Computed properties of Cu5Al3 (Cmmm)

This crystal was built from Ag5Al3 (Cmmm) by replacing Ag by Cu.

Method
PBEsol: plane-wave DFT (our DFT code), gave the structure

Computing times, on virtual CPUs of a shared AMD EPYC server
Method | k-points | One run
PBEsol (our DFT code) | 6×6×12 | 38 s on 1 CPU
r2SCAN (our DFT code) | 6×6×12 | 62 s on 1 CPU
HSE06 (our DFT code) | 5×5×10 | 64 s on 4 CPUs
One run is the wall time to compute the 8-atom cell from scratch, at fixed geometry with those k-points, plus any analysis of its bands, orbitals and charges, which differs between methods.

PBEsol: This metal's shear constants change too much with the k-mesh or smearing to give. The density of states is a broadened average over interpolated bands, and can be 20% or more from the value at the Fermi level itself.

Properties
Property | PBEsol
Formation energy (eV/atom) | −0.201
Volume per atom (Å³) | 12.41
Bulk modulus (GPa) | 142
Density of states at E_F (states/eV per atom) | 0.23
Highest phonon at Γ (cm⁻¹) | 361

It has no band gap in PBEsol. It has none in HSE06 either. The machine-learned potential SevenNet-0 has no result, as it relaxes the parent to another structure. The force field EAM has no result, as it relaxes the parent to another structure.

Stability
At 0 K, PBEsol finds an imaginary vibration in a supercell of 128 atoms, which may only come from too few k-points, though PBEsol in the program GPAW finds no imaginary vibration at the zone centre.

Structure
data_Cu5Al3
_symmetry_space_group_name_H-M 'Cmmm'
_symmetry_Int_Tables_number 65
_cell_length_a 5.671
_cell_length_b 11.186
_cell_length_c 3.13
_cell_angle_alpha 90
_cell_angle_beta 90
_cell_angle_gamma 90
loop_
_atom_site_label
_atom_site_fract_x
_atom_site_fract_y
_atom_site_fract_z
Al1 0 0.5 0
Al2 0 0.2449 0
Cu1 0 0 0
Cu2 0.2529 0.124 0.5